Computed properties of Pt4Ni3PdAu4Ga4 (I4mm)

Pt4Ni3PdAu4Ga4 was modelled from PtPdAgGa (P4mm) by replacing Ag by Au, then replacing 75% of the Pd by Ni in an ordered pattern.

We optimised the atoms and lattice with plane-wave r2SCAN in our DFT code, keeping the symmetry. For comparison we relaxed it with the hybrid HSE06 (our DFT code) and PBEsol (our DFT code).

Computing times, on virtual CPUs of a shared AMD EPYC server
Method | k-points | One run
r2SCAN (our DFT code) | 6×6×6 | 2.9 min on 1 CPU
r2SCAN (VASP) | 6×6×6 | not given
PBEsol (our DFT code) | 6×6×6 | 1.8 min on 1 CPU
r2SCAN+rVV10 (our DFT code) | 6×6×6 | 96 s on 8 CPUs
HSE12s (our DFT code) | 6×6×6 | 1.9 min on 16 CPUs
HSE06 (our DFT code) | 6×6×6 | 81 s on 16 CPUs
One run is the wall time to compute the 16-atom cell from scratch, at fixed geometry with those k-points, plus any analysis of its bands, orbitals and charges, which differs between methods.

The properties listed below are for a state with no moment on Ni. HSE06 tends to make a metal's bands too wide and its moments too large, so a GGA is often nearer to measurement. The density of states is a broadened average over interpolated bands, and can be 20% or more from the value at the Fermi level itself.

The crystal is tetragonal (I4mm). Its primitive cell in POSCAR format:
Pt4Ni3PdAu4Ga4
1.0
0 5.7694 0
-5.7694 0 0
2.8847 2.8847 6.9745
Ga Ni Pd Au Pt
4 3 1 4 4
Direct
0.1413 0.8587 0.2043
0.1413 0.3456 0.2043
0.6544 0.8587 0.2043
0.6544 0.3456 0.2043
0.0022 0.9978 0.9956
0.0005 0.4995 0.999
0.5005 0.9995 0.999
0.499 0.501 0.002
0.886 0.114 0.7361
0.886 0.6222 0.7361
0.3778 0.114 0.7361
0.3778 0.6222 0.7361
0.7771 0.2229 0.4458
0.783 0.717 0.434
0.283 0.217 0.434
0.2839 0.7161 0.4322

At 0 K, PBEsol finds no imaginary vibration at the zone centre. Its r2SCAN energy of mixing from PtPdAuGa and PtNiAuGa in the P4mm structure is +11 meV/atom.

Formation energy (eV/atom): r2SCAN gives −0.307, HSE06 gives −0.388, PBEsol gives −0.320
Volume per atom (Å³): r2SCAN gives 14.51, HSE06 gives 14.51, PBEsol gives 14.26
Bulk modulus (GPa): PBEsol gives 198
Density of states within 0.4 eV of E_F (states/eV per atom): r2SCAN gives 0.34, HSE06 gives 0.25, PBEsol gives 0.36

It has no band gap in r2SCAN. It has none in HSE12s or HSE06 either.